Relaxed structures: SrAg2Zn

One point defect at a time was put into SrAg2Zn: Zn vacancy; C interstitial. The perfect cell has 32 atoms. Its lattice was held, and the atoms relaxed.

SrAg2Zn (R-3m), relaxed in PBEsol:
{"group": "R-3m", "cell": {"a": 4.535, "c": 15.807}, "sites": [["Ag", "6c", 0, 0, 0.2], ["Sr", "3a", 0, 0, 0], ["Zn", "3b", 0, 0, 0.5]]}

A neutral Zn vacancy in SrAg2Zn (R-3m), 32-atom cell, relaxed in r2SCAN:
{"group": "R-3m", "cell": {"a": 9.147, "c": 32.135}, "sites": [["Ag", "6c", 0, 0, 0.1479], ["Ag", "6c", 0, 0, 0.3497], ["Ag", "18h", 0, 0.5, 0.35], ["Ag", "18h", 0.0026, 0.5013, 0.1503], ["Sr", "6c", 0, 0, 0.2494], ["Sr", "18h", 0.0012, 0.5006, 0.2504], ["Zn", "3a", 0, 0, 0], ["Zn", "9d", 0, 0.5, 0.5], ["Zn", "9e", 0, 0.5, 0]]}

A neutral Zn vacancy in SrAg2Zn (R-3m), 32-atom cell, relaxed in PBEsol:
{"group": "R-3m", "cell": {"a": 9.07, "c": 31.615}, "sites": [["Ag", "6c", 0, 0, 0.1478], ["Ag", "6c", 0, 0, 0.3496], ["Ag", "18h", 0.0001, 0.5001, 0.6497], ["Ag", "18h", 0.0031, 0.5015, 0.1502], ["Sr", "6c", 0, 0, 0.2492], ["Sr", "18h", 0.0017, 0.5008, 0.2504], ["Zn", "3a", 0, 0, 0], ["Zn", "9d", 0, 0.5, 0.5], ["Zn", "9e", 0, 0.5, 0]]}

A neutral C interstitial in SrAg2Zn (R-3m), 32-atom cell, relaxed in r2SCAN:
33
Lattice="-4.5735 7.9215 0 4.5735 7.9215 0 -4.5735 -2.6405 -10.7116" pbc="T T T"
Sr -4.577 -2.623 -10.7
Sr -6.86 1.332 -10.699
Sr -4.57 5.298 -10.7
Sr -2.287 1.336 -10.642
Ag -4.559 2.647 -8.559
Ag -6.86 6.634 -8.559
Ag -2.287 6.617 -8.565
Ag -4.588 10.568 -8.559
Zn -4.564 0.021 -8.137
Zn -6.86 3.976 -8.099
Zn -2.287 3.965 -8.144
Zn -4.583 7.942 -8.137
Ag -4.569 5.298 -7.511
Ag -0.004 5.298 -7.511
Ag -2.287 9.253 -7.509
Ag -2.287 1.336 -7.287
Sr -0.005 2.653 -5.324
Sr -2.287 6.617 -5.344
Sr 2.287 6.62 -5.326
Sr 0.005 10.575 -5.324
C -2.287 1.334 -5.084
Ag -2.287 3.99 -3.166
Ag -4.563 7.93 -3.169
Ag -0.011 7.93 -3.169
Ag -2.287 11.897 -3.16
Zn -2.287 1.336 -3.117
Zn -4.562 5.303 -2.659
Zn -0.011 5.303 -2.659
Zn -2.287 9.243 -2.667
Ag -0.003 2.654 -2.094
Ag -2.287 6.617 -2.124
Ag 2.287 6.62 -2.095
Ag 0.003 10.576 -2.094

A neutral C interstitial in SrAg2Zn (R-3m), 32-atom cell, relaxed in PBEsol:
33
Lattice="-4.5351 7.855 0 4.5351 7.855 0 -4.5351 -2.6183 -10.5383" pbc="T T T"
Sr -4.539 -2.601 -10.531
Sr -6.803 1.319 -10.531
Sr -2.268 1.324 -10.476
Sr -4.531 5.254 -10.531
Ag -4.522 2.626 -8.43
Ag -6.803 6.577 -8.43
Ag -2.268 6.561 -8.432
Ag -4.549 10.481 -8.43
Zn -4.523 0.022 -7.986
Zn -6.803 3.943 -7.96
Zn -2.268 3.928 -7.985
Zn -4.548 7.877 -7.986
Ag -4.531 5.254 -7.386
Ag -0.004 5.254 -7.386
Ag -2.268 9.175 -7.387
Ag -2.268 1.324 -7.168
Sr -2.268 6.561 -5.267
Sr 0.002 2.635 -5.24
Sr 2.268 6.558 -5.24
Sr -0.002 10.49 -5.24
C -2.268 1.324 -5.009
Ag -2.268 3.954 -3.138
Ag -4.526 7.865 -3.138
Ag -0.009 7.865 -3.138
Ag -2.268 11.798 -3.109
Zn -2.268 1.324 -3.038
Zn -4.526 5.257 -2.61
Zn -0.009 5.257 -2.61
Zn -2.268 9.169 -2.609
Ag -0.008 2.629 -2.057
Ag -2.268 6.561 -2.101
Ag 2.268 6.57 -2.057
Ag 0.008 10.484 -2.057
